Relaxed structures: BaGe4O9

Biaxial strain was applied to BaGe4O9 in the (11-20) plane. Positive strain is tensile. The atoms and the rest of the lattice relaxed, so that the only stress is the imposed one.

BaGe4O9 (P321), relaxed in r2SCAN:
{"group": "P321", "cell": {"a": 11.649, "c": 4.755}, "sites": [["Ba", "3f", 0, 0.668, 0.5], ["Ge", "1b", 0, 0, 0.5], ["Ge", "2d", "1/3", "2/3", 0.3989], ["Ge", "3e", 0, 0.179, 0], ["Ge", "6g", 0.1498, 0.4872, 0.9084], ["O", "3e", 0, 0.4821, 0], ["O", "6g", 0.0635, 0.9117, 0.2648], ["O", "6g", 0.1115, 0.3247, 0.8084], ["O", "6g", 0.182, 0.5936, 0.6248], ["O", "6g", 0.2502, 0.7364, 0.1744]]}

BaGe4O9 (P321), relaxed in PBEsol:
{"group": "P321", "cell": {"a": 11.593, "c": 4.778}, "sites": [["Ba", "3f", 0, 0.6684, 0.5], ["Ge", "1b", 0, 0, 0.5], ["Ge", "2d", "1/3", "2/3", 0.3988], ["Ge", "3e", 0, 0.1783, 0], ["Ge", "6g", 0.1505, 0.4883, 0.9085], ["O", "3e", 0, 0.4848, 0], ["O", "6g", 0.0615, 0.9088, 0.2642], ["O", "6g", 0.1116, 0.3245, 0.8042], ["O", "6g", 0.1809, 0.5956, 0.6248], ["O", "6g", 0.2476, 0.7352, 0.1747]]}

BaGe4O9 (P321), relaxed in r2SCAN+rVV10:
{"group": "P321", "cell": {"a": 11.598, "c": 4.738}, "sites": [["Ba", "3f", 0, 0.6679, 0.5], ["Ge", "1b", 0, 0, 0.5], ["Ge", "2d", "1/3", "2/3", 0.3953], ["Ge", "3e", 0, 0.1788, 0], ["Ge", "6g", 0.1496, 0.4873, 0.9058], ["O", "3e", 0, 0.4835, 0], ["O", "6g", 0.0625, 0.9103, 0.2642], ["O", "6g", 0.1103, 0.3242, 0.8034], ["O", "6g", 0.1815, 0.5935, 0.6207], ["O", "6g", 0.2486, 0.7354, 0.1704]]}

BaGe4O9 (P321), -1.6% biaxial strain in the (11-20) plane, relaxed in r2SCAN+rVV10:
{"group": "C2", "cell": {"a": 19.767, "b": 11.768, "c": 4.662, "beta": 90.0}, "sites": [["Ba", "2b", 0, 0.3298, 0.5], ["Ba", "4c", 0.1667, 0.8334, 0.5031], ["Ge", "2a", 0, 0.8201, 0], ["Ge", "2b", 0, 0.9992, 0.5], ["Ge", "4c", 0.0745, 0.5892, 0.1069], ["Ge", "4c", 0.0896, 0.0899, 0.0041], ["Ge", "4c", 0.1663, 0.4992, 0.6109], ["Ge", "4c", 0.1691, 0.3166, 0.0964], ["Ge", "4c", 0.2448, 0.0952, 0.9063], ["O", "2a", 0, 0.5194, 0], ["O", "4c", 0.03, 0.1193, 0.7377], ["O", "4c", 0.0455, 0.8928, 0.7373], ["O", "4c", 0.055, 0.7314, 0.2044], ["O", "4c", 0.0777, 0.986, 0.267], ["O", "4c", 0.0883, 0.4988, 0.3944], ["O", "4c", 0.107, 0.2163, 0.2031], ["O", "4c", 0.1232, 0.388, 0.8347], ["O", "4c", 0.1344, 0.6176, 0.8434], ["O", "4c", 0.1623, 0.0568, 0.7947], ["O", "4c", 0.2019, 0.6149, 0.3846], ["O", "4c", 0.2056, 0.3882, 0.3816], ["O", "4c", 0.2433, 0.2413, 0.0027], ["O", "4c", 0.2449, 0.4908, 0.8311]]}

BaGe4O9 (P321), -0.8% biaxial strain in the (11-20) plane, relaxed in r2SCAN:
{"group": "C2", "cell": {"a": 20.016, "b": 11.729, "c": 4.717, "beta": 90.0}, "sites": [["Ba", "2b", 0, 0.3309, 0.5], ["Ba", "4c", 0.1663, 0.8336, 0.5019], ["Ge", "2a", 0, 0.8205, 0], ["Ge", "2b", 0, 0.9997, 0.5], ["Ge", "4c", 0.0748, 0.5884, 0.0975], ["Ge", "4c", 0.0895, 0.0898, 0.002], ["Ge", "4c", 0.1665, 0.4997, 0.6041], ["Ge", "4c", 0.1688, 0.3176, 0.0929], ["Ge", "4c", 0.2441, 0.0944, 0.9085], ["O", "2a", 0, 0.5191, 0], ["O", "4c", 0.0311, 0.1194, 0.7363], ["O", "4c", 0.0445, 0.8924, 0.7359], ["O", "4c", 0.0556, 0.7312, 0.1957], ["O", "4c", 0.0767, 0.9874, 0.2664], ["O", "4c", 0.0899, 0.4981, 0.3821], ["O", "4c", 0.1066, 0.2176, 0.1949], ["O", "4c", 0.1245, 0.3884, 0.8284], ["O", "4c", 0.1328, 0.6175, 0.8319], ["O", "4c", 0.1623, 0.0532, 0.8041], ["O", "4c", 0.2026, 0.6146, 0.3775], ["O", "4c", 0.2056, 0.3881, 0.3766], ["O", "4c", 0.2418, 0.2408, 0.0016], ["O", "4c", 0.2439, 0.4927, 0.8266]]}

BaGe4O9 (P321), -0.8% biaxial strain in the (11-20) plane, relaxed in PBEsol:
{"group": "C2", "cell": {"a": 19.919, "b": 11.682, "c": 4.74, "beta": 90.0}, "sites": [["Ba", "2b", 0, 0.3303, 0.5], ["Ba", "4c", 0.1662, 0.8339, 0.5013], ["Ge", "2a", 0, 0.8213, 0], ["Ge", "2b", 0, 0.9996, 0.5], ["Ge", "4c", 0.0751, 0.588, 0.098], ["Ge", "4c", 0.0892, 0.0894, 0.0023], ["Ge", "4c", 0.1665, 0.4995, 0.604], ["Ge", "4c", 0.169, 0.3182, 0.0922], ["Ge", "4c", 0.2448, 0.0942, 0.9094], ["O", "2a", 0, 0.5169, 0], ["O", "4c", 0.03, 0.1211, 0.737], ["O", "4c", 0.046, 0.893, 0.7364], ["O", "4c", 0.0558, 0.7317, 0.1997], ["O", "4c", 0.0772, 0.985, 0.2659], ["O", "4c", 0.0891, 0.4958, 0.3828], ["O", "4c", 0.1064, 0.2176, 0.1992], ["O", "4c", 0.1234, 0.3879, 0.8273], ["O", "4c", 0.1336, 0.619, 0.8325], ["O", "4c", 0.1623, 0.0533, 0.8005], ["O", "4c", 0.2014, 0.6166, 0.3773], ["O", "4c", 0.2071, 0.3887, 0.3756], ["O", "4c", 0.2433, 0.2421, 0.0021], ["O", "4c", 0.2446, 0.4907, 0.8255]]}

BaGe4O9 (P321), -0.8% biaxial strain in the (11-20) plane, relaxed in r2SCAN+rVV10:
{"group": "C2", "cell": {"a": 19.928, "b": 11.68, "c": 4.7, "beta": 90.0}, "sites": [["Ba", "2b", 0, 0.3309, 0.5], ["Ba", "4c", 0.1663, 0.8336, 0.5019], ["Ge", "2a", 0, 0.8207, 0], ["Ge", "2b", 0, 0.9997, 0.5], ["Ge", "4c", 0.0747, 0.5883, 0.1003], ["Ge", "4c", 0.0894, 0.0896, 0.002], ["Ge", "4c", 0.1665, 0.4997, 0.6078], ["Ge", "4c", 0.169, 0.3175, 0.0953], ["Ge", "4c", 0.2442, 0.0947, 0.906], ["O", "2a", 0, 0.5179, 0], ["O", "4c", 0.0306, 0.1202, 0.7369], ["O", "4c", 0.0452, 0.8928, 0.7365], ["O", "4c", 0.055, 0.7311, 0.2005], ["O", "4c", 0.0769, 0.9862, 0.2657], ["O", "4c", 0.0895, 0.4981, 0.3867], ["O", "4c", 0.107, 0.2167, 0.1998], ["O", "4c", 0.1237, 0.3886, 0.8324], ["O", "4c", 0.1333, 0.6185, 0.8363], ["O", "4c", 0.1621, 0.0543, 0.7991], ["O", "4c", 0.2026, 0.6151, 0.3819], ["O", "4c", 0.2058, 0.3878, 0.3805], ["O", "4c", 0.2425, 0.2415, 0.0016], ["O", "4c", 0.2442, 0.4913, 0.8307]]}

BaGe4O9 (P321), +0.8% biaxial strain in the (11-20) plane, relaxed in r2SCAN:
{"group": "C2", "cell": {"a": 20.339, "b": 11.571, "c": 4.793, "beta": 90.0}, "sites": [["Ba", "2a", 0, 0.3331, 0], ["Ba", "4c", 0.1657, 0.8344, 0.9978], ["Ge", "2a", 0, 0.0003, 0], ["Ge", "2b", 0, 0.8215, 0.5], ["Ge", "4c", 0.075, 0.5869, 0.586], ["Ge", "4c", 0.0895, 0.0892, 0.4979], ["Ge", "4c", 0.1668, 0.5003, 0.0982], ["Ge", "4c", 0.1686, 0.3194, 0.5904], ["Ge", "4c", 0.2432, 0.0933, 0.4082], ["O", "2b", 0, 0.5168, 0.5], ["O", "4c", 0.0325, 0.1207, 0.2338], ["O", "4c", 0.0438, 0.8922, 0.2344], ["O", "4c", 0.0558, 0.7309, 0.6876], ["O", "4c", 0.0751, 0.9878, 0.7631], ["O", "4c", 0.092, 0.4969, 0.8686], ["O", "4c", 0.1067, 0.2185, 0.6883], ["O", "4c", 0.1255, 0.389, 0.3232], ["O", "4c", 0.1308, 0.6186, 0.3195], ["O", "4c", 0.1624, 0.0485, 0.3128], ["O", "4c", 0.2039, 0.6149, 0.8733], ["O", "4c", 0.2058, 0.3873, 0.8743], ["O", "4c", 0.2403, 0.2414, 0.498], ["O", "4c", 0.2423, 0.4939, 0.325]]}

BaGe4O9 (P321), +0.8% biaxial strain in the (11-20) plane, relaxed in PBEsol:
{"group": "C2", "cell": {"a": 20.24, "b": 11.508, "c": 4.817, "beta": 90.0}, "sites": [["Ba", "2a", 0, 0.3329, 0], ["Ba", "4c", 0.1654, 0.8347, 0.998], ["Ge", "2a", 0, 0.0004, 0], ["Ge", "2b", 0, 0.8222, 0.5], ["Ge", "4c", 0.0753, 0.586, 0.5854], ["Ge", "4c", 0.0891, 0.0888, 0.4976], ["Ge", "4c", 0.1668, 0.5004, 0.0985], ["Ge", "4c", 0.1688, 0.3205, 0.5907], ["Ge", "4c", 0.2436, 0.0932, 0.4078], ["O", "2b", 0, 0.5136, 0.5], ["O", "4c", 0.0315, 0.1228, 0.2343], ["O", "4c", 0.0453, 0.8929, 0.235], ["O", "4c", 0.0558, 0.7309, 0.6919], ["O", "4c", 0.0755, 0.9852, 0.7623], ["O", "4c", 0.0917, 0.4941, 0.8682], ["O", "4c", 0.1065, 0.2184, 0.6925], ["O", "4c", 0.1242, 0.3892, 0.3234], ["O", "4c", 0.1313, 0.6208, 0.3187], ["O", "4c", 0.1623, 0.0481, 0.308], ["O", "4c", 0.203, 0.6171, 0.8736], ["O", "4c", 0.2074, 0.3877, 0.8748], ["O", "4c", 0.2415, 0.2428, 0.4977], ["O", "4c", 0.243, 0.492, 0.3252]]}

BaGe4O9 (P321), +0.8% biaxial strain in the (11-20) plane, relaxed in r2SCAN+rVV10:
{"group": "C2", "cell": {"a": 20.249, "b": 11.518, "c": 4.776, "beta": 90.0}, "sites": [["Ba", "2a", 0, 0.3332, 0], ["Ba", "4c", 0.1657, 0.8344, 0.9976], ["Ge", "2a", 0, 0.0003, 0], ["Ge", "2b", 0, 0.8217, 0.5], ["Ge", "4c", 0.0749, 0.5866, 0.5884], ["Ge", "4c", 0.0894, 0.0892, 0.4979], ["Ge", "4c", 0.1668, 0.5003, 0.1018], ["Ge", "4c", 0.1688, 0.3194, 0.5931], ["Ge", "4c", 0.2432, 0.0936, 0.4056], ["O", "2b", 0, 0.5153, 0.5], ["O", "4c", 0.032, 0.1216, 0.2345], ["O", "4c", 0.0445, 0.8925, 0.235], ["O", "4c", 0.0552, 0.7307, 0.6925], ["O", "4c", 0.0752, 0.9866, 0.7625], ["O", "4c", 0.0918, 0.4966, 0.8725], ["O", "4c", 0.107, 0.2177, 0.6933], ["O", "4c", 0.1247, 0.3892, 0.3271], ["O", "4c", 0.1313, 0.6198, 0.3233], ["O", "4c", 0.1622, 0.0495, 0.3078], ["O", "4c", 0.2039, 0.6154, 0.8774], ["O", "4c", 0.2061, 0.387, 0.8784], ["O", "4c", 0.241, 0.2421, 0.4981], ["O", "4c", 0.2426, 0.4926, 0.329]]}

BaGe4O9 (P321), +1.6% biaxial strain in the (11-20) plane, relaxed in r2SCAN:
{"group": "C2", "cell": {"a": 20.5, "b": 11.494, "c": 4.831, "beta": 90.0}, "sites": [["Ba", "2a", 0, 0.3342, 0], ["Ba", "4c", 0.1655, 0.8349, 0.995], ["Ge", "2a", 0, 0.0006, 0], ["Ge", "2b", 0, 0.8221, 0.5], ["Ge", "4c", 0.075, 0.5862, 0.5807], ["Ge", "4c", 0.0896, 0.0889, 0.4957], ["Ge", "4c", 0.1669, 0.5005, 0.0956], ["Ge", "4c", 0.1685, 0.3202, 0.5891], ["Ge", "4c", 0.2429, 0.0928, 0.4081], ["O", "2b", 0, 0.5157, 0.5], ["O", "4c", 0.0333, 0.1213, 0.2323], ["O", "4c", 0.0435, 0.892, 0.2335], ["O", "4c", 0.056, 0.7309, 0.6835], ["O", "4c", 0.0743, 0.988, 0.7611], ["O", "4c", 0.093, 0.4965, 0.8624], ["O", "4c", 0.1068, 0.2189, 0.6851], ["O", "4c", 0.1259, 0.3891, 0.3207], ["O", "4c", 0.1299, 0.6191, 0.314], ["O", "4c", 0.1625, 0.0463, 0.3171], ["O", "4c", 0.2045, 0.615, 0.8719], ["O", "4c", 0.2057, 0.3868, 0.8732], ["O", "4c", 0.2395, 0.2417, 0.4957], ["O", "4c", 0.2416, 0.4945, 0.3246]]}

BaGe4O9 (P321), +1.6% biaxial strain in the (11-20) plane, relaxed in PBEsol:
{"group": "C2", "cell": {"a": 20.401, "b": 11.425, "c": 4.855, "beta": 90.0}, "sites": [["Ba", "2a", 0, 0.3342, 0], ["Ba", "4c", 0.1651, 0.8351, 0.9956], ["Ge", "2a", 0, 0.0008, 0], ["Ge", "2b", 0, 0.8229, 0.5], ["Ge", "4c", 0.0754, 0.5851, 0.5796], ["Ge", "4c", 0.0892, 0.0885, 0.4952], ["Ge", "4c", 0.1669, 0.5006, 0.096], ["Ge", "4c", 0.1686, 0.3215, 0.5897], ["Ge", "4c", 0.2432, 0.0927, 0.4072], ["O", "2b", 0, 0.5123, 0.5], ["O", "4c", 0.0323, 0.1236, 0.2326], ["O", "4c", 0.045, 0.8928, 0.2342], ["O", "4c", 0.0559, 0.7307, 0.6879], ["O", "4c", 0.0746, 0.9853, 0.76], ["O", "4c", 0.0928, 0.4934, 0.8614], ["O", "4c", 0.1067, 0.2187, 0.6893], ["O", "4c", 0.1245, 0.3896, 0.3214], ["O", "4c", 0.1303, 0.6215, 0.3124], ["O", "4c", 0.1623, 0.0457, 0.3119], ["O", "4c", 0.2037, 0.6173, 0.8723], ["O", "4c", 0.2074, 0.3871, 0.8743], ["O", "4c", 0.2407, 0.2432, 0.4952], ["O", "4c", 0.2421, 0.4925, 0.3254]]}

BaGe4O9 (P321), +1.6% biaxial strain in the (11-20) plane, relaxed in r2SCAN+rVV10:
{"group": "C2", "cell": {"a": 20.41, "b": 11.439, "c": 4.814, "beta": 90.0}, "sites": [["Ba", "2a", 0, 0.3344, 0], ["Ba", "4c", 0.1655, 0.8349, 0.9949], ["Ge", "2a", 0, 0.0006, 0], ["Ge", "2b", 0, 0.8223, 0.5], ["Ge", "4c", 0.075, 0.5859, 0.5827], ["Ge", "4c", 0.0894, 0.0889, 0.4958], ["Ge", "4c", 0.1669, 0.5005, 0.099], ["Ge", "4c", 0.1687, 0.3203, 0.5919], ["Ge", "4c", 0.2429, 0.0931, 0.4054], ["O", "2b", 0, 0.5142, 0.5], ["O", "4c", 0.0327, 0.1223, 0.233], ["O", "4c", 0.0442, 0.8924, 0.2341], ["O", "4c", 0.0554, 0.7306, 0.6884], ["O", "4c", 0.0744, 0.9868, 0.7606], ["O", "4c", 0.0929, 0.496, 0.8657], ["O", "4c", 0.107, 0.2181, 0.6901], ["O", "4c", 0.1251, 0.3894, 0.3246], ["O", "4c", 0.1304, 0.6203, 0.3172], ["O", "4c", 0.1622, 0.0472, 0.3123], ["O", "4c", 0.2046, 0.6156, 0.8757], ["O", "4c", 0.2061, 0.3864, 0.8775], ["O", "4c", 0.2402, 0.2424, 0.4961], ["O", "4c", 0.2418, 0.4931, 0.3286]]}

BaGe4O9 (P321), +1.6% biaxial strain in the (11-20) plane, other dimensions held, relaxed in r2SCAN:
{"group": "C2", "cell": {"a": 20.5, "b": 11.649, "c": 4.831, "beta": 90.0}, "sites": [["Ba", "2a", 0, 0.333, 0], ["Ba", "4c", 0.1657, 0.8345, 0.9978], ["Ge", "2a", 0, 0.0003, 0], ["Ge", "2b", 0, 0.8214, 0.5], ["Ge", "4c", 0.0751, 0.5872, 0.582], ["Ge", "4c", 0.0897, 0.0893, 0.4977], ["Ge", "4c", 0.1668, 0.5003, 0.0929], ["Ge", "4c", 0.1684, 0.3195, 0.5863], ["Ge", "4c", 0.2432, 0.0929, 0.412], ["O", "2b", 0, 0.5184, 0.5], ["O", "4c", 0.0333, 0.1196, 0.2329], ["O", "4c", 0.0428, 0.8917, 0.2336], ["O", "4c", 0.0567, 0.7312, 0.6804], ["O", "4c", 0.0748, 0.9895, 0.7636], ["O", "4c", 0.0924, 0.4973, 0.8626], ["O", "4c", 0.1062, 0.2197, 0.6811], ["O", "4c", 0.1266, 0.3886, 0.3173], ["O", "4c", 0.1301, 0.6171, 0.3138], ["O", "4c", 0.1628, 0.047, 0.32], ["O", "4c", 0.2038, 0.6142, 0.8675], ["O", "4c", 0.2054, 0.3878, 0.8681], ["O", "4c", 0.2394, 0.2405, 0.4976], ["O", "4c", 0.2419, 0.4958, 0.3193]]}

BaGe4O9 (P321), +1.6% biaxial strain in the (11-20) plane, other dimensions held, relaxed in PBEsol:
{"group": "C2", "cell": {"a": 20.401, "b": 11.593, "c": 4.855, "beta": 90.0}, "sites": [["Ba", "2a", 0, 0.3327, 0], ["Ba", "4c", 0.1654, 0.8347, 0.9981], ["Ge", "2a", 0, 0.0004, 0], ["Ge", "2b", 0, 0.8221, 0.5], ["Ge", "4c", 0.0754, 0.5863, 0.5817], ["Ge", "4c", 0.0893, 0.0889, 0.4974], ["Ge", "4c", 0.1668, 0.5003, 0.0932], ["Ge", "4c", 0.1685, 0.3205, 0.5866], ["Ge", "4c", 0.2436, 0.0927, 0.4115], ["O", "2b", 0, 0.5155, 0.5], ["O", "4c", 0.0323, 0.1216, 0.2333], ["O", "4c", 0.0443, 0.8923, 0.2342], ["O", "4c", 0.0567, 0.7313, 0.6846], ["O", "4c", 0.0752, 0.9869, 0.7628], ["O", "4c", 0.092, 0.4945, 0.8623], ["O", "4c", 0.106, 0.2196, 0.6852], ["O", "4c", 0.1253, 0.3888, 0.3175], ["O", "4c", 0.1305, 0.6192, 0.3131], ["O", "4c", 0.1627, 0.0465, 0.3152], ["O", "4c", 0.2029, 0.6164, 0.8679], ["O", "4c", 0.207, 0.3882, 0.8686], ["O", "4c", 0.2406, 0.2419, 0.4973], ["O", "4c", 0.2425, 0.4939, 0.3196]]}

BaGe4O9 (P321), +1.6% biaxial strain in the (11-20) plane, other dimensions held, relaxed in r2SCAN+rVV10:
{"group": "C2", "cell": {"a": 20.41, "b": 11.598, "c": 4.814, "beta": 90.0}, "sites": [["Ba", "2a", 0, 0.3332, 0], ["Ba", "4c", 0.1657, 0.8345, 0.9976], ["Ge", "2a", 0, 0.0003, 0], ["Ge", "2b", 0, 0.8216, 0.5], ["Ge", "4c", 0.0751, 0.5869, 0.5843], ["Ge", "4c", 0.0896, 0.0892, 0.4977], ["Ge", "4c", 0.1668, 0.5003, 0.0962], ["Ge", "4c", 0.1685, 0.3195, 0.5889], ["Ge", "4c", 0.2432, 0.0931, 0.4095], ["O", "2b", 0, 0.517, 0.5], ["O", "4c", 0.0328, 0.1205, 0.2335], ["O", "4c", 0.0435, 0.8921, 0.2342], ["O", "4c", 0.0562, 0.731, 0.6851], ["O", "4c", 0.075, 0.9883, 0.7631], ["O", "4c", 0.0922, 0.4969, 0.8662], ["O", "4c", 0.1065, 0.2189, 0.6859], ["O", "4c", 0.1258, 0.3888, 0.321], ["O", "4c", 0.1306, 0.6182, 0.3173], ["O", "4c", 0.1626, 0.0479, 0.3152], ["O", "4c", 0.2038, 0.6148, 0.8712], ["O", "4c", 0.2057, 0.3875, 0.872], ["O", "4c", 0.24, 0.2412, 0.4977], ["O", "4c", 0.2422, 0.4944, 0.323]]}
